Relaxed structures: Sn

Films of Sn with (11-20) faces were cut to different thicknesses. Each has the bulk's composition, and bare surfaces. The in-plane lattice was held at the bulk's, and all atoms relaxed.

The (11-20) surface of Sn (P63/mmc), 6.7 Å film, relaxed in r2SCAN:
8
Lattice="5.3844 0 0 0 5.8952 0 0 0 18.0584" pbc="T T F"
Sn 4.038 1.083 6.864
Sn 1.346 4.812 6.864
Sn 1.346 1.864 8.137
Sn 4.038 4.031 8.137
Sn 4.038 1.084 9.922
Sn 1.346 4.811 9.922
Sn 1.346 1.865 11.195
Sn 4.038 4.03 11.195

The (11-20) surface of Sn (P63/mmc), 6.7 Å film, relaxed in PBEsol:
8
Lattice="5.3315 0 0 0 5.8412 0 0 0 18.0584" pbc="T T F"
Sn 3.999 1.001 6.862
Sn 1.333 4.84 6.862
Sn 1.333 1.917 8.14
Sn 3.999 3.924 8.14
Sn 3.999 1.003 9.918
Sn 1.333 4.838 9.918
Sn 1.333 1.92 11.197
Sn 3.999 3.921 11.197

The (11-20) surface of Sn (P63/mmc), 8.4 Å film, relaxed in r2SCAN:
10
Lattice="5.3844 0 0 0 5.8952 0 0 0 19.7445" pbc="T T F"
Sn 4.038 0.876 6.774
Sn 1.346 5.019 6.774
Sn 1.346 2.04 8.203
Sn 4.038 3.855 8.203
Sn 4.038 0.91 9.872
Sn 1.346 4.985 9.872
Sn 1.346 2.04 11.542
Sn 4.038 3.855 11.542
Sn 4.038 0.876 12.97
Sn 1.346 5.019 12.97

The (11-20) surface of Sn (P63/mmc), 8.4 Å film, relaxed in PBEsol:
10
Lattice="5.3315 0 0 0 5.8412 0 0 0 19.7445" pbc="T T F"
Sn 3.999 0.873 6.763
Sn 1.333 4.968 6.763
Sn 1.333 2.016 8.2
Sn 3.999 3.825 8.2
Sn 3.999 0.916 9.872
Sn 1.333 4.925 9.872
Sn 1.333 2.016 11.545
Sn 3.999 3.825 11.545
Sn 3.999 0.873 12.982
Sn 1.333 4.968 12.982

The (11-20) surface of Sn (P63/mmc), 10.1 Å film, relaxed in r2SCAN:
12
Lattice="5.3844 0 0 0 5.8952 0 0 0 21.4306" pbc="T T F"
Sn 4.038 0.743 6.832
Sn 1.346 5.153 6.832
Sn 1.346 2.149 8.136
Sn 4.038 3.746 8.136
Sn 4.038 0.899 10.106
Sn 1.346 4.996 10.106
Sn 1.346 2.048 11.325
Sn 4.038 3.847 11.325
Sn 4.038 0.799 13.295
Sn 1.346 5.096 13.295
Sn 1.346 2.205 14.599
Sn 4.038 3.69 14.599

The (11-20) surface of Sn (P63/mmc), 11.8 Å film, relaxed in r2SCAN:
14
Lattice="5.3844 0 0 0 5.8952 0 0 0 23.1168" pbc="T T F"
Sn 4.038 1.055 6.762
Sn 1.346 4.84 6.762
Sn 1.346 1.887 8.092
Sn 4.038 4.009 8.092
Sn 4.038 0.968 9.828
Sn 1.346 4.927 9.828
Sn 1.346 2.073 11.558
Sn 4.038 3.822 11.558
Sn 4.038 0.968 13.288
Sn 1.346 4.927 13.288
Sn 1.346 1.887 15.025
Sn 4.038 4.009 15.025
Sn 4.038 1.055 16.355
Sn 1.346 4.84 16.355

The (11-20) surface of Sn (P63/mmc), 11.8 Å film, relaxed in PBEsol:
14
Lattice="5.3315 0 0 0 5.8412 0 0 0 23.1168" pbc="T T F"
Sn 3.999 0.938 6.798
Sn 1.333 4.903 6.798
Sn 1.333 1.963 8.166
Sn 3.999 3.879 8.166
Sn 3.999 0.957 9.874
Sn 1.333 4.884 9.874
Sn 1.333 1.986 11.558
Sn 3.999 3.855 11.558
Sn 3.999 0.957 13.243
Sn 1.333 4.884 13.243
Sn 1.333 1.963 14.951
Sn 3.999 3.879 14.951
Sn 3.999 0.938 16.318
Sn 1.333 4.903 16.318
